Relaxed structures: Hf3CN2

In Hf3CN2, one N atom in 8 was replaced by B, O or S. All runs used one cell of 24 atoms, in which the atoms and the lattice relaxed.

B substituting for N in Hf3CN2 (P-3m1), 1 in 8, relaxed in r2SCAN (VASP):
{"group": "P3m1", "cell": {"a": 6.484, "c": 7.924}, "sites": [["B", "1a", 0, 0, 0.8368], ["C", "1b", "1/3", "2/3", 0.4963], ["C", "3d", 0.3351, 0.1675, 0.4973], ["Hf", "1a", 0, 0, 0.3389], ["Hf", "1b", "1/3", "2/3", 0.9986], ["Hf", "1c", "2/3", "1/3", 0.6622], ["Hf", "3d", 0.1673, 0.3346, 0.6639], ["Hf", "3d", 0.3317, 0.1659, 0.9981], ["Hf", "3d", 0.5001, 0.0002, 0.3378], ["N", "1c", "2/3", "1/3", 0.1649], ["N", "3d", 0.1689, 0.3377, 0.1621], ["N", "3d", 0.5002, 0.0005, 0.8415]]}

B substituting for N in Hf3CN2 (P-3m1), 1 in 8, relaxed in PBEsol (VASP):
{"group": "P3m1", "cell": {"a": 6.45, "c": 7.878}, "sites": [["B", "1a", 0, 0, 0.8364], ["C", "1b", "1/3", "2/3", 0.4966], ["C", "3d", 0.3347, 0.1674, 0.4979], ["Hf", "1a", 0, 0, 0.3374], ["Hf", "1b", "1/3", "2/3", 0.9988], ["Hf", "1c", "2/3", "1/3", 0.6635], ["Hf", "3d", 0.1678, 0.3357, 0.6642], ["Hf", "3d", 0.3333, 0.1667, 0.9993], ["Hf", "3d", 0.5001, 0.0003, 0.3364], ["N", "1c", "2/3", "1/3", 0.1656], ["N", "3d", 0.1684, 0.3368, 0.1628], ["N", "3d", 0.5002, 0.0004, 0.8401]]}

O substituting for N in Hf3CN2 (P-3m1), 1 in 8, relaxed in r2SCAN (VASP):
{"group": "P3m1", "cell": {"a": 6.455, "c": 7.867}, "sites": [["C", "1b", "1/3", "2/3", 0.4988], ["C", "3d", 0.3316, 0.1658, 0.5014], ["Hf", "1a", 0, 0, 0.3363], ["Hf", "1b", "1/3", "2/3", 0], ["Hf", "1c", "2/3", "1/3", 0.665], ["Hf", "3d", 0.1703, 0.3406, 0.6607], ["Hf", "3d", 0.3452, 0.1726, 0.0035], ["Hf", "3d", 0.5007, 0.0015, 0.335], ["N", "1c", "2/3", "1/3", 0.1646], ["N", "3d", 0.0024, 0.5012, 0.8382], ["N", "3d", 0.1653, 0.3306, 0.1584], ["O", "1a", 0, 0, 0.8439]]}

O substituting for N in Hf3CN2 (P-3m1), 1 in 8, relaxed in PBEsol (VASP):
{"group": "P3m1", "cell": {"a": 6.423, "c": 7.823}, "sites": [["C", "1b", "1/3", "2/3", 0.499], ["C", "3d", 0.3318, 0.1659, 0.5012], ["Hf", "1a", 0, 0, 0.3356], ["Hf", "1b", "1/3", "2/3", 0.9996], ["Hf", "1c", "2/3", "1/3", 0.6656], ["Hf", "3d", 0.1701, 0.3401, 0.662], ["Hf", "3d", 0.3435, 0.1718, 0.0031], ["Hf", "3d", 0.5005, 0.001, 0.3343], ["N", "1c", "2/3", "1/3", 0.1642], ["N", "3d", 0.0015, 0.5008, 0.8376], ["N", "3d", 0.1654, 0.3309, 0.1597], ["O", "1a", 0, 0, 0.8424]]}

S substituting for N in Hf3CN2 (P-3m1), 1 in 8, relaxed in r2SCAN (VASP):
{"group": "P3m1", "cell": {"a": 6.527, "c": 7.988}, "sites": [["C", "1b", "1/3", "2/3", 0.4927], ["C", "3d", 0.332, 0.166, 0.4995], ["Hf", "1a", 0, 0, 0.3333], ["Hf", "1b", "1/3", "2/3", 0.0005], ["Hf", "1c", "2/3", "1/3", 0.6664], ["Hf", "3d", 0.1739, 0.3478, 0.6527], ["Hf", "3d", 0.364, 0.182, 0.0109], ["Hf", "3d", 0.5021, 0.0043, 0.3348], ["N", "1c", "2/3", "1/3", 0.1814], ["N", "3d", 0.0062, 0.5031, 0.836], ["N", "3d", 0.1674, 0.3347, 0.1607], ["S", "1a", 0, 0, 0.842]]}

S substituting for N in Hf3CN2 (P-3m1), 1 in 8, relaxed in PBEsol (VASP):
{"group": "P3m1", "cell": {"a": 6.494, "c": 7.937}, "sites": [["C", "1b", "1/3", "2/3", 0.4918], ["C", "3d", 0.3324, 0.1662, 0.4995], ["Hf", "1a", 0, 0, 0.3337], ["Hf", "1b", "1/3", "2/3", 0], ["Hf", "1c", "2/3", "1/3", 0.6661], ["Hf", "3d", 0.1743, 0.3486, 0.6537], ["Hf", "3d", 0.3588, 0.1794, 0.0112], ["Hf", "3d", 0.5016, 0.0031, 0.3342], ["N", "1c", "2/3", "1/3", 0.1774], ["N", "3d", 0.0032, 0.5016, 0.837], ["N", "3d", 0.1671, 0.3343, 0.1616], ["S", "1a", 0, 0, 0.8393]]}
